Relaxed structures: Lu2Si2O7

In Lu2Si2O7, one Si atom in 6 was replaced by V, Cr or Nb. All runs used one cell of 33 atoms, in which the atoms and the lattice relaxed.

V substituting for Si in Lu2Si2O7 (C2/m), 1 in 6, spin-polarized, relaxed in HSE06:
33
Lattice="5.7535 0 4.6881 4.3566 -4.4548 -4.7129 4.3566 4.4548 -4.7129" pbc="T T T"
V 9.983 0 -7.498
O 8.239 0 -7.039
Si 6.671 0 -6.651
O 10.65 0 -5.896
O 6.349 -1.336 -5.773
O 6.349 1.336 -5.773
Lu 7.731 -2.716 -4.778
Lu 7.731 2.716 -4.778
O 5.773 -2.996 -3.789
O 5.773 2.996 -3.789
O 9.09 -1.344 -3.69
O 9.09 1.344 -3.69
O 4.843 0 -3.352
O 11.607 0 -3.365
Si 8.796 0 -2.804
O 7.229 0 -2.392
Si 5.669 0 -1.951
O 9.595 0 -1.389
O 2.811 0 -1.348
O 8.74 -3.112 -1.045
O 5.388 -1.333 -1.039
O 5.388 1.333 -1.039
O 8.74 3.112 -1.045
Lu 10.099 -1.68 -0.044
Lu 10.099 1.68 -0.044
Lu 6.75 -2.726 0.063
Lu 6.75 2.726 0.063
O 8.116 -1.332 1.035
O 8.116 1.332 1.035
O 3.697 0 1.406
Si 7.784 0 1.917
O 6.175 0 2.229
Si 4.628 0 2.767

V substituting for Si in Lu2Si2O7 (C2/m), 1 in 6, spin-polarized, relaxed in PBEsol:
33
Lattice="5.7263 0 4.6925 4.3328 -4.4294 -4.7135 4.3328 4.4294 -4.7135" pbc="T T T"
V 9.964 0 -7.497
O 8.208 0 -7.055
Si 6.634 0 -6.66
O 10.609 0 -5.878
O 6.311 -1.343 -5.772
O 6.311 1.343 -5.772
Lu 7.688 -2.694 -4.775
Lu 7.688 2.694 -4.775
O 5.748 -2.96 -3.79
O 5.748 2.96 -3.79
O 9.052 -1.353 -3.691
O 9.052 1.353 -3.691
O 4.798 0 -3.361
O 11.531 0 -3.372
Si 8.766 0 -2.8
O 7.192 0 -2.391
Si 5.626 0 -1.95
O 9.567 0 -1.377
O 2.807 0 -1.333
O 8.684 -3.078 -1.039
O 5.351 -1.339 -1.032
O 5.351 1.339 -1.032
O 8.684 3.078 -1.039
Lu 10.047 -1.675 -0.039
Lu 10.047 1.675 -0.039
Lu 6.714 -2.703 0.064
Lu 6.714 2.703 0.064
O 8.088 -1.341 1.038
O 8.088 1.341 1.038
O 3.643 0 1.406
Si 7.757 0 1.924
O 6.136 0 2.216
Si 4.588 0 2.77

V substituting for Si in Lu2Si2O7 (C2/m), 1 in 6, spin-polarized, relaxed in r2SCAN:
33
Lattice="5.7489 0 4.6888 4.3493 -4.4339 -4.709 4.3493 4.4339 -4.709" pbc="T T T"
V 9.99 0 -7.485
O 8.231 0 -7.036
Si 6.662 0 -6.653
O 10.639 0 -5.871
O 6.334 -1.336 -5.773
O 6.334 1.336 -5.773
Lu 7.72 -2.695 -4.775
Lu 7.72 2.695 -4.775
O 5.771 -2.965 -3.784
O 5.771 2.965 -3.784
O 9.083 -1.345 -3.681
O 9.083 1.345 -3.681
O 4.831 0 -3.353
O 11.59 0 -3.364
Si 8.787 0 -2.795
O 7.219 0 -2.39
Si 5.658 0 -1.952
O 9.585 0 -1.379
O 2.805 0 -1.338
O 8.723 -3.091 -1.043
O 5.377 -1.332 -1.037
O 5.377 1.332 -1.037
O 8.723 3.091 -1.043
Lu 10.085 -1.676 -0.039
Lu 10.085 1.676 -0.039
Lu 6.741 -2.705 0.069
Lu 6.741 2.705 0.069
O 8.115 -1.333 1.043
O 8.115 1.333 1.043
O 3.678 0 1.407
Si 7.778 0 1.925
O 6.164 0 2.22
Si 4.618 0 2.764

Cr substituting for Si in Lu2Si2O7 (C2/m), 1 in 6, spin-polarized, relaxed in HSE06:
33
Lattice="5.744 0 4.6714 4.3456 -4.4612 -4.6915 4.3456 4.4612 -4.6915" pbc="T T T"
Cr 9.989 0 -7.498
O 8.248 0 -7.035
Si 6.688 0 -6.632
O 10.626 0 -5.882
O 6.35 -1.334 -5.746
O 6.35 1.334 -5.746
Lu 7.718 -2.717 -4.756
Lu 7.718 2.717 -4.756
O 5.763 -2.98 -3.722
O 9.068 -1.347 -3.663
O 9.068 1.347 -3.663
O 5.763 2.98 -3.722
O 4.826 0 -3.333
O 11.584 0 -3.347
Si 8.777 0 -2.785
O 7.212 0 -2.371
Si 5.654 0 -1.934
O 9.575 0 -1.37
O 2.776 0 -1.334
O 8.731 -3.116 -1.037
O 5.37 -1.33 -1.024
O 5.37 1.33 -1.024
O 8.731 3.116 -1.037
Lu 10.077 -1.68 -0.036
Lu 10.077 1.68 -0.036
Lu 6.733 -2.742 0.053
Lu 6.733 2.742 0.053
O 8.095 -1.335 1.028
O 8.095 1.335 1.028
O 3.654 0 1.407
Si 7.756 0 1.903
O 6.144 0 2.191
Si 4.607 0 2.757

Cr substituting for Si in Lu2Si2O7 (C2/m), 1 in 6, spin-polarized, relaxed in PBEsol:
33
Lattice="5.7114 0 4.6767 4.3182 -4.4365 -4.6935 4.3182 4.4365 -4.6935" pbc="T T T"
Cr 9.981 0 -7.505
O 8.221 0 -7.051
Si 6.655 0 -6.645
O 10.572 0 -5.864
O 6.308 -1.339 -5.75
O 6.308 1.339 -5.75
Lu 7.667 -2.693 -4.758
Lu 7.667 2.693 -4.758
O 5.735 -2.938 -3.72
O 9.021 -1.358 -3.663
O 9.021 1.358 -3.663
O 5.735 2.938 -3.72
O 11.501 0 -3.355
O 4.774 0 -3.341
Si 8.74 0 -2.781
O 7.168 0 -2.372
Si 5.605 0 -1.934
O 9.537 0 -1.356
O 2.762 0 -1.32
O 8.669 -3.081 -1.032
O 5.327 -1.336 -1.016
O 5.327 1.336 -1.016
O 8.669 3.081 -1.032
Lu 10.017 -1.674 -0.031
Lu 10.017 1.674 -0.031
Lu 6.691 -2.72 0.055
Lu 6.691 2.72 0.055
O 8.057 -1.344 1.03
O 8.057 1.344 1.03
O 3.583 0 1.412
Si 7.718 0 1.908
O 6.091 0 2.168
Si 4.559 0 2.763

Cr substituting for Si in Lu2Si2O7 (C2/m), 1 in 6, spin-polarized, relaxed in r2SCAN:
33
Lattice="5.7373 0 4.672 4.3371 -4.4404 -4.6879 4.3371 4.4404 -4.6879" pbc="T T T"
Cr 10 0 -7.49
O 8.241 0 -7.033
Si 6.679 0 -6.635
O 10.607 0 -5.856
O 6.333 -1.333 -5.748
O 6.333 1.333 -5.748
Lu 7.704 -2.695 -4.756
Lu 7.704 2.695 -4.756
O 5.762 -2.944 -3.714
O 9.058 -1.349 -3.653
O 9.058 1.349 -3.653
O 5.762 2.944 -3.714
O 4.812 0 -3.333
O 11.564 0 -3.347
Si 8.766 0 -2.775
O 7.199 0 -2.369
Si 5.641 0 -1.935
O 9.563 0 -1.359
O 2.765 0 -1.324
O 8.711 -3.094 -1.036
O 5.356 -1.33 -1.022
O 5.356 1.33 -1.022
O 8.711 3.094 -1.036
Lu 10.061 -1.676 -0.031
Lu 10.061 1.676 -0.031
Lu 6.722 -2.721 0.059
Lu 6.722 2.721 0.059
O 8.09 -1.335 1.035
O 8.09 1.335 1.035
O 3.629 0 1.409
Si 7.746 0 1.91
O 6.127 0 2.177
Si 4.594 0 2.753

Nb substituting for Si in Lu2Si2O7 (C2/m), 1 in 6, spin-polarized, relaxed in HSE06:
33
Lattice="5.7413 0 4.7145 4.3608 -4.4891 -4.7565 4.3608 4.4891 -4.7565" pbc="T T T"
Nb 10.116 0 -7.688
O 8.246 0 -7.081
Si 6.681 0 -6.727
O 6.342 -1.342 -5.863
O 10.688 0 -5.863
O 6.342 1.342 -5.863
Lu 7.745 -2.695 -4.885
Lu 7.745 2.695 -4.885
O 5.837 -2.807 -3.773
O 5.837 2.807 -3.773
O 9.069 -1.352 -3.728
O 9.069 1.352 -3.728
O 4.815 0 -3.368
O 11.589 0 -3.4
Si 8.775 0 -2.85
O 7.214 0 -2.427
Si 5.661 0 -1.975
O 9.572 0 -1.428
O 2.744 0 -1.343
O 8.768 -3.142 -1.055
O 5.384 -1.334 -1.051
O 5.384 1.334 -1.051
O 8.768 3.142 -1.055
Lu 10.079 -1.655 -0.075
Lu 10.079 1.655 -0.075
Lu 6.74 -2.768 0.077
Lu 6.74 2.768 0.077
O 8.104 -1.335 1.036
O 8.104 1.335 1.036
O 3.641 0 1.435
Si 7.754 0 1.911
O 6.134 0 2.185
Si 4.613 0 2.797

Nb substituting for Si in Lu2Si2O7 (C2/m), 1 in 6, spin-polarized, relaxed in PBEsol:
33
Lattice="5.721 0 4.715 4.3447 -4.453 -4.7563 4.3447 4.453 -4.7563" pbc="T T T"
Nb 10.078 0 -7.689
O 8.223 0 -7.051
Si 6.641 0 -6.725
O 6.304 -1.354 -5.863
O 10.64 0 -5.867
O 6.304 1.354 -5.863
Lu 7.717 -2.674 -4.878
Lu 7.717 2.674 -4.878
O 5.827 -2.76 -3.757
O 5.827 2.76 -3.757
O 9.051 -1.361 -3.728
O 9.051 1.361 -3.728
O 4.779 0 -3.38
O 11.54 0 -3.415
Si 8.761 0 -2.848
O 7.192 0 -2.43
Si 5.631 0 -1.98
O 9.559 0 -1.416
O 2.754 0 -1.333
O 8.716 -3.099 -1.058
O 8.716 3.099 -1.058
O 5.358 -1.339 -1.05
O 5.358 1.339 -1.05
Lu 10.042 -1.652 -0.073
Lu 10.042 1.652 -0.073
Lu 6.714 -2.735 0.067
Lu 6.714 2.735 0.067
O 8.087 -1.343 1.032
O 8.087 1.343 1.032
O 3.621 0 1.417
Si 7.742 0 1.913
O 6.114 0 2.183
Si 4.587 0 2.794

Nb substituting for Si in Lu2Si2O7 (C2/m), 1 in 6, spin-polarized, relaxed in r2SCAN:
33
Lattice="5.7394 0 4.7071 4.3622 -4.462 -4.7525 4.3622 4.462 -4.7525" pbc="T T T"
Nb 10.112 0 -7.685
O 8.249 0 -7.022
Si 6.673 0 -6.719
O 6.324 -1.347 -5.864
O 10.675 0 -5.855
O 6.324 1.347 -5.864
Lu 7.75 -2.67 -4.885
Lu 7.75 2.67 -4.885
O 5.854 -2.766 -3.756
O 5.854 2.766 -3.756
O 9.079 -1.353 -3.722
O 9.079 1.353 -3.722
O 4.81 0 -3.372
O 11.602 0 -3.412
Si 8.779 0 -2.845
O 7.215 0 -2.431
Si 5.661 0 -1.981
O 9.575 0 -1.422
O 2.744 0 -1.334
O 8.757 -3.116 -1.069
O 5.382 -1.333 -1.056
O 5.382 1.333 -1.056
O 8.757 3.116 -1.069
Lu 10.076 -1.654 -0.078
Lu 10.076 1.654 -0.078
Lu 6.739 -2.742 0.07
Lu 6.739 2.742 0.07
O 8.113 -1.335 1.035
O 8.113 1.335 1.035
O 3.645 0 1.412
Si 7.758 0 1.91
O 6.135 0 2.172
Si 4.611 0 2.777
